Crystal record: CaIn2O4 (P21/m)

This crystal was modelled from CaAl2O4 (P21/m) by replacing Al by In.

Method
r2SCAN: meta-GGA DFT (our DFT code), gave the structure
HSE06: hybrid DFT (our DFT code), relaxed for itself
PBEsol: plane-wave DFT (our DFT code), relaxed for itself

Computing times, on virtual CPUs of a shared AMD EPYC server
Method | k-points | One run
r2SCAN (our DFT code) | 5×7×4 | 80 s on 1 CPU
PBEsol (our DFT code) | 5×7×4 | 53 s on 1 CPU
r2SCAN+D4 (our DFT code) | 5×7×4 | 40 s on 1 CPU
rMS-RPBEl (VASP) | 5×7×4 | not given
DD-r2SCANH (VASP) | 3×4×2 | not given
HSE06 (our DFT code) | 3×4×2 | 67 s on 1 CPU
One run is the wall time to compute the 14-atom cell from scratch, at fixed geometry with those k-points, plus any analysis of its bands, orbitals and charges, which differs between methods. One run of DD-r2SCANH (VASP) leaves out the run for its permittivity. Semilocal runs correct the energies, forces and stresses of HSE06 (our DFT code) for a coarse k-mesh, and a single run's time leaves them out.

The HSE06 k-mesh is coarse, which can put its gap about 0.05 eV off.

Structure
The crystal is monoclinic, P21/m (No. 11), with a = 6.279 Å, b = 4.299 Å, c = 7.359 Å, β = 95.8°. Its sites are O 2e (0.917, 1/4, 0.325), 2e (0.142, 3/4, 0.091), 2e (0.411, 1/4, 0.344), 2e (0.633, 3/4, 0.070); In 2e (0.639, 1/4, 0.138), 2e (0.136, 1/4, 0.128); Ca 2e (0.267, 3/4, 0.431). Ca has 5 O at 2.24 to 2.55 Å; In has 6 O at 2.10 to 2.28 Å.

Properties
Band gap (eV): r2SCAN gives 2.61, HSE06 gives 3.54, PBEsol gives 2.00
Formation energy (eV/atom): r2SCAN gives −2.165, HSE06 gives −1.953, PBEsol gives −1.974
Volume per atom (Å³): r2SCAN gives 14.12, HSE06 gives 14.15, PBEsol gives 14.10
Mean static permittivity: r2SCAN gives 13.6, PBEsol gives 14.4
Bulk modulus (GPa): HSE06 gives 105, PBEsol gives 101
Harmonic-mean electron mass (m_e): r2SCAN gives 0.326, HSE06 gives 0.327, PBEsol gives 0.314

In r2SCAN the gap is indirect; the valence edge is mainly O p. The hybrid DD-r2SCANH in the program VASP disagrees on the band gap, giving 4.71 eV.

Stability
At 0 K, r2SCAN finds no imaginary vibration at the zone centre.